Relaxed structures: PtS2

In PtS2, a fraction x of the Pt atoms was replaced by Nb. Every composition used one cell of 12 atoms with 4 of these sites, and the atoms and the lattice relaxed.

PtS2 (P-3m1), relaxed in rVV10 (our DFT code):
{"group": "P-3m1", "cell": {"a": 3.625, "c": 5.035}, "sites": [["Pt", "1a", 0, 0, 0], ["S", "2d", "1/3", "2/3", 0.2466]]}

PtS2 (P-3m1), relaxed in HSE06+D3(BJ) (our DFT code):
{"group": "P-3m1", "cell": {"a": 3.534, "c": 4.692}, "sites": [["Pt", "1a", 0, 0, 0], ["S", "2d", "1/3", "2/3", 0.7449]]}

PtS2 (P-3m1), relaxed in LDA (SIESTA) (doubtful: it relaxed to a cell whose proportions differ from the given one's by over 8%):
{"group": "P-3m1", "cell": {"a": 3.561, "c": 4.475}, "sites": [["Pt", "1a", 0, 0, 0], ["S", "2d", "1/3", "2/3", 0.7299]]}

NbPt3S8 (P-3m1), unstable to distortion according to a learned potential, relaxed in rVV10 (our DFT code):
{"group": "P-3m1", "cell": {"a": 7.19, "c": 5.359}, "sites": [["Nb", "1a", 0, 0, 0], ["Pt", "3e", 0, 0.5, 0], ["S", "2d", "1/3", "2/3", 0.7658], ["S", "6i", 0.1702, 0.3404, 0.2506]]}

NbPt3S8 (P-3m1), unstable to distortion according to a learned potential, relaxed in r2SCAN+D3(BJ) (our DFT code):
{"group": "P-3m1", "cell": {"a": 7.05, "c": 5.429}, "sites": [["Nb", "1a", 0, 0, 0], ["Pt", "3e", 0, 0.5, 0], ["S", "2d", "1/3", "2/3", 0.7722], ["S", "6i", 0.1713, 0.3426, 0.2446]]}

NbPt3S8 (P-3m1), unstable to distortion according to a learned potential, relaxed in HSE06+D3(BJ) (our DFT code):
{"group": "P-3m1", "cell": {"a": 6.984, "c": 5.163}, "sites": [["Nb", "1a", 0, 0, 0], ["Pt", "3e", 0, 0.5, 0], ["S", "2d", "1/3", "2/3", 0.7635], ["S", "6i", 0.1711, 0.3422, 0.255]]}

NbPtS4 (P2/m), relaxed in rVV10 (our DFT code):
{"group": "P2/m", "cell": {"a": 5.598, "b": 3.567, "c": 6.112, "beta": 90.44}, "sites": [["Nb", "1a", 0, 0, 0], ["Pt", "1f", 0, 0.5, 0.5], ["S", "2m", 0.2442, 0, 0.6642], ["S", "2n", 0.2571, 0.5, 0.1735]]}

NbPtS4 (P2/m), relaxed in HSE06+D3(BJ) (our DFT code):
{"group": "P2/m", "cell": {"a": 5.41, "b": 3.466, "c": 5.891, "beta": 90.75}, "sites": [["Nb", "1a", 0, 0, 0], ["Pt", "1f", 0, 0.5, 0.5], ["S", "2m", 0.2493, 0, 0.6626], ["S", "2n", 0.2644, 0.5, 0.176]]}

NbPtS4 (P2/m), relaxed in LDA (SIESTA):
{"group": "P2/m", "cell": {"a": 5.337, "b": 3.466, "c": 5.919, "beta": 91.01}, "sites": [["Nb", "1a", 0, 0, 0], ["Pt", "1f", 0, 0.5, 0.5], ["S", "2m", 0.2557, 0, 0.6641], ["S", "2n", 0.2701, 0.5, 0.1757]]}

Nb3PtS8 (P-3m1), unstable to distortion according to a learned potential, relaxed in r2SCAN+D3(BJ) (our DFT code):
{"group": "P-3m1", "cell": {"a": 6.845, "c": 5.789}, "sites": [["Nb", "3e", 0, 0.5, 0], ["Pt", "1a", 0, 0, 0], ["S", "2d", "1/3", "2/3", 0.7411], ["S", "6i", 0.1643, 0.3285, 0.2522]]}

Nb3PtS8 (P-3m1), unstable to distortion according to a learned potential, relaxed in HSE06+D3(BJ) (our DFT code):
{"group": "P-3m1", "cell": {"a": 6.635, "c": 5.662}, "sites": [["Nb", "3e", 0, 0.5, 0], ["Pt", "1a", 0, 0, 0], ["S", "2d", "1/3", "2/3", 0.7281], ["S", "6i", 0.1634, 0.3268, 0.266]]}
